Relaxed structures: CoNi

Films of CoNi with (11-20) faces were cut to different thicknesses. Each has the bulk's composition, and bare surfaces. The in-plane lattice was held at the bulk's, and all atoms relaxed.

CoNi (P-6m2), spin-polarized, relaxed in PBEsol (Quantum ESPRESSO):
{"group": "P-6m2", "cell": {"a": 2.452, "c": 3.989}, "sites": [["Co", "1b", 0, 0, 0.5], ["Ni", "1c", "1/3", "2/3", 0]]}

The (11-20) surface of CoNi (P-6m2), 3.7 Å film, spin-polarized, relaxed in PBEsol (Quantum ESPRESSO):
6
Lattice="3.9892 0 0 0 4.2471 0 0 0 15.4482" pbc="T T F"
Ni 0 0.74 6.563
Co 1.995 2.082 6.6
Ni 0 2.886 7.724
Co 1.995 4.21 7.724
Co 1.995 2.082 8.848
Ni 0 0.74 8.885

The (11-20) surface of CoNi (P-6m2), 4.9 Å film, spin-polarized, relaxed in PBEsol (Quantum ESPRESSO):
8
Lattice="3.9892 0 0 0 4.2471 0 0 0 16.6723" pbc="T T F"
Ni 0 0.745 6.57
Co 1.995 2.075 6.62
Ni 0 2.863 7.688
Co 1.995 4.227 7.678
Ni 0 0.739 8.985
Co 1.995 2.104 8.995
Ni 0 2.868 10.102
Co 1.995 4.199 10.052

The (11-20) surface of CoNi (P-6m2), 6.1 Å film, spin-polarized, relaxed in PBEsol (Quantum ESPRESSO):
10
Lattice="3.9892 0 0 0 4.2471 0 0 0 17.8963" pbc="T T F"
Ni 0 0.728 6.576
Co 1.995 2.095 6.607
Ni 0 2.858 7.694
Co 1.995 4.226 7.703
Ni 0 0.713 8.948
Co 1.995 2.124 8.948
Ni 0 2.858 10.202
Co 1.995 4.226 10.194
Ni 0 0.728 11.32
Co 1.995 2.095 11.289

The (11-20) surface of CoNi (P-6m2), 7.3 Å film, spin-polarized, relaxed in PBEsol (Quantum ESPRESSO):
12
Lattice="3.9892 0 0 0 4.2471 0 0 0 19.1204" pbc="T T F"
Ni 0 0.727 6.567
Co 1.995 2.09 6.613
Ni 0 2.861 7.704
Co 1.995 4.228 7.674
Ni 0 0.714 8.942
Co 1.995 2.122 8.967
Ni 0 2.837 10.178
Co 1.995 4.246 10.153
Ni 0 0.737 11.416
Co 1.995 2.104 11.446
Co 1.995 4.213 12.508
Ni 0 2.851 12.553
